Crystal record: ZnCdS2O8 (Amm2)

This crystal was derived from CaCdS2O8 (Amm2; itself made from CaSO4 by substitution) by replacing Ca by Zn.

PBEsol: plane-wave DFT (VASP), gave the structure
PBE0@PBE: hybrid DFT (GPAW), at the PBEsol geometry
SevenNet-l3i5: machine-learned potential, relaxed for itself

Computing times, on virtual CPUs of a shared server
Method | k-points | One run
PBEsol (VASP) | 4×6×6 | not given
PBE0@PBE (GPAW) | 2×3×3 | 3 min on 2 CPUs
SevenNet-l3i5 | n/a | 1.2 s on 1 CPU
One run is the wall time to compute the 12-atom cell from scratch, at fixed geometry with those k-points, plus any analysis of its bands, orbitals and charges, which differs between methods.

The PBE0@PBE k-mesh misses a band edge, which was reached by a step of 0.14 eV along the PBEsol bands. The formation energy's elemental references include the S8 molecule.

The crystal is orthorhombic, Amm2 (No. 38), with a = 6.557 Å, b = 6.444 Å, c = 6.726 Å. Its sites are O 4d (0, 0.184, 0.037), 4e (1/2, 0.314, 0.448), 4c (0.325, 0, 0.679), 4c (0.184, 0, 0.300); S 2a (0, 0, 0.173), 2b (1/2, 0, 0.820); Zn 2b (1/2, 0, 0.390); Cd 2a (0, 0, 0.690). Zn has 6 O at 2.06 to 2.26 Å; Cd has 4 O at 2.13 to 2.28 Å; S has 4 O at 1.47 to 1.49 Å.

At 0 K, SevenNet-l3i5 finds a vibration that is very soft or unstable.

Band gap (eV): PBEsol gives 3.14, PBE0@PBE gives 5.97
Formation energy (eV/atom): PBEsol gives −1.437, SevenNet-l3i5 gives −1.333
Volume per atom (Å³): PBEsol gives 11.84, SevenNet-l3i5 gives 12.98
Harmonic-mean electron mass (m_e): PBEsol gives 0.430

In PBEsol the gap is indirect; the valence edge is mainly O p; the conduction edge is mainly Zn s, O s and Cd s.